Relaxed structures: La4AsPBr4

In La4AsPBr4, every Br atom was replaced by Cl or I. Each began in the structure of La4AsPBr4, and the atoms and the lattice relaxed within its symmetry.

La4AsPBr4 (C2/m), relaxed in vdW-DF3-opt1 (Quantum ESPRESSO):
{"group": "C2/m", "cell": {"a": 21.26, "b": 4.255, "c": 7.366, "beta": 110.27}, "sites": [["As", "2a", 0, 0, 0], ["Br", "4i", 0.174, 0.5, 0.3412], ["Br", "4i", 0.1766, 0, 0.8424], ["La", "4i", 0.0823, 0, 0.4205], ["La", "4i", 0.0839, 0.5, 0.9124], ["P", "2d", 0, 0.5, 0.5]]}

La4AsPBr4 (C2/m), relaxed in r2SCAN+D3(BJ)-ATM (our DFT code):
{"group": "C2/m", "cell": {"a": 21.526, "b": 4.29, "c": 7.426, "beta": 110.18}, "sites": [["As", "2a", 0, 0, 0], ["Br", "4i", 0.1723, 0.5, 0.3394], ["Br", "4i", 0.1748, 0, 0.8408], ["La", "4i", 0.0815, 0, 0.4196], ["La", "4i", 0.0829, 0.5, 0.9115], ["P", "2d", 0, 0.5, 0.5]]}

La4AsPBr4 (C2/m), relaxed in rev-vdW-DF2 (CP2K):
{"group": "C2/m", "cell": {"a": 21.417, "b": 4.296, "c": 7.439, "beta": 110.31}, "sites": [["As", "2a", 0, 0, 0], ["Br", "4i", 0.1745, 0.5, 0.3417], ["Br", "4i", 0.1769, 0, 0.8424], ["La", "4i", 0.0821, 0, 0.4202], ["La", "4i", 0.0836, 0.5, 0.9122], ["P", "2d", 0, 0.5, 0.5]]}

La4AsPCl4 (C2/m), relaxed in rVV10 (our DFT code):
{"group": "C2/m", "cell": {"a": 19.679, "b": 4.307, "c": 7.461, "beta": 112.27}, "sites": [["As", "2a", 0, 0, 0], ["Cl", "4i", 0.1799, 0.5, 0.0124], ["Cl", "4i", 0.1829, 0, 0.5174], ["La", "4i", 0.0915, 0, 0.7533], ["La", "4i", 0.0935, 0.5, 0.265], ["P", "2d", 0, 0.5, 0.5]]}

La4AsPCl4 (C2/m), relaxed in HSE06+D3(BJ) (our DFT code):
{"group": "C2/m", "cell": {"a": 19.496, "b": 4.207, "c": 7.281, "beta": 111.9}, "sites": [["As", "2a", 0, 0, 0], ["Cl", "4i", 0.1796, 0.5, 0.012], ["Cl", "4i", 0.1823, 0, 0.5162], ["La", "4i", 0.0908, 0, 0.7526], ["La", "4i", 0.0926, 0.5, 0.2636], ["P", "2d", 0, 0.5, 0.5]]}

La4AsPCl4 (C2/m), relaxed in rev-vdW-DF2 (CP2K):
{"group": "C2/m", "cell": {"a": 19.779, "b": 4.277, "c": 7.407, "beta": 111.98}, "sites": [["As", "2a", 0, 0, 0], ["Cl", "4i", 0.179, 0.5, 0.0116], ["Cl", "4i", 0.1817, 0, 0.516], ["La", "4i", 0.0904, 0, 0.7523], ["La", "4i", 0.0921, 0.5, 0.2633], ["P", "2d", 0, 0.5, 0.5]]}

La4AsPI4 (C2/m), relaxed in rVV10 (our DFT code):
{"group": "C2/m", "cell": {"a": 23.059, "b": 4.39, "c": 7.6, "beta": 109.23}, "sites": [["As", "2a", 0, 0, 0], ["I", "4i", 0.1727, 0.5, 0.3398], ["I", "4i", 0.1751, 0, 0.8408], ["La", "4i", 0.0751, 0, 0.4138], ["La", "4i", 0.0765, 0.5, 0.9044], ["P", "2d", 0, 0.5, 0.5]]}

La4AsPI4 (C2/m), relaxed in vdW-DF3-opt1 (Quantum ESPRESSO):
{"group": "C2/m", "cell": {"a": 22.925, "b": 4.32, "c": 7.479, "beta": 109.03}, "sites": [["As", "2a", 0, 0, 0], ["I", "4i", 0.1714, 0.5, 0.3384], ["I", "4i", 0.1737, 0, 0.8396], ["La", "4i", 0.0747, 0, 0.4131], ["La", "4i", 0.0759, 0.5, 0.9042], ["P", "2d", 0, 0.5, 0.5]]}

La4AsPI4 (C2/m), relaxed in r2SCAN+D3(BJ)-ATM (our DFT code):
{"group": "C2/m", "cell": {"a": 23.223, "b": 4.362, "c": 7.551, "beta": 108.96}, "sites": [["As", "2a", 0, 0, 0], ["I", "4i", 0.1695, 0.5, 0.3364], ["I", "4i", 0.1717, 0, 0.8377], ["La", "4i", 0.0738, 0, 0.4121], ["La", "4i", 0.075, 0.5, 0.9033], ["P", "2d", 0, 0.5, 0.5]]}

La4AsPI4 (C2/m), relaxed in HSE06+D3(BJ) (our DFT code):
{"group": "C2/m", "cell": {"a": 22.559, "b": 4.279, "c": 7.402, "beta": 109.15}, "sites": [["As", "2a", 0, 0, 0], ["I", "4i", 0.1739, 0.5, 0.3411], ["I", "4i", 0.176, 0, 0.8421], ["La", "4i", 0.0758, 0, 0.4141], ["La", "4i", 0.077, 0.5, 0.9055], ["P", "2d", 0, 0.5, 0.5]]}

La4AsPI4 (C2/m), relaxed in rev-vdW-DF2 (CP2K):
{"group": "C2/m", "cell": {"a": 23.224, "b": 4.363, "c": 7.554, "beta": 108.98}, "sites": [["As", "2a", 0, 0, 0], ["I", "4i", 0.1707, 0.5, 0.0035], ["I", "4i", 0.1729, 0, 0.5069], ["La", "4i", 0.0741, 0, 0.7356], ["La", "4i", 0.0753, 0.5, 0.2469], ["P", "2d", 0, 0.5, 0.5]]}

La4AsPI4 (C2/m), held on the lattice of La4AsPBr4, relaxed in r2SCAN+D3(BJ) (our DFT code):
{"group": "C2/m", "cell": {"a": 21.428, "b": 4.286, "c": 7.419, "beta": 110.25}, "sites": [["As", "2a", 0, 0, 0], ["I", "4i", 0.179, 0.5, 0.3465], ["I", "4i", 0.181, 0, 0.8468], ["La", "4i", 0.0785, 0, 0.4166], ["La", "4i", 0.0798, 0.5, 0.9084], ["P", "2d", 0, 0.5, 0.5]]}

La4AsPI4 (C2/m), held on the lattice of La4AsPBr4, relaxed in rVV10 (our DFT code):
{"group": "C2/m", "cell": {"a": 21.331, "b": 4.326, "c": 7.49, "beta": 110.55}, "sites": [["As", "2a", 0, 0, 0], ["I", "4i", 0.1802, 0.5, 0.3479], ["I", "4i", 0.1825, 0, 0.8479], ["La", "4i", 0.079, 0, 0.4175], ["La", "4i", 0.0805, 0.5, 0.9086], ["P", "2d", 0, 0.5, 0.5]]}

La4AsPI4 (C2/m), held on the lattice of La4AsPBr4, relaxed in HSE06+D3(BJ) (our DFT code):
{"group": "C2/m", "cell": {"a": 20.967, "b": 4.225, "c": 7.31, "beta": 110.4}, "sites": [["As", "2a", 0, 0, 0], ["I", "4i", 0.1808, 0.5, 0.013], ["I", "4i", 0.1829, 0, 0.5172], ["La", "4i", 0.0795, 0, 0.7412], ["La", "4i", 0.0808, 0.5, 0.2522], ["P", "2d", 0, 0.5, 0.5]]}

La4AsPI4 (C2/m), held on the lattice of La4AsPBr4, relaxed in rev-vdW-DF2 (CP2K):
{"group": "C2/m", "cell": {"a": 21.421, "b": 4.296, "c": 7.439, "beta": 110.31}, "sites": [["As", "2a", 0, 0, 0], ["I", "4i", 0.1797, 0.5, 0.3472], ["I", "4i", 0.1817, 0, 0.8472], ["La", "4i", 0.0785, 0, 0.4167], ["La", "4i", 0.0798, 0.5, 0.9084], ["P", "2d", 0, 0.5, 0.5]]}
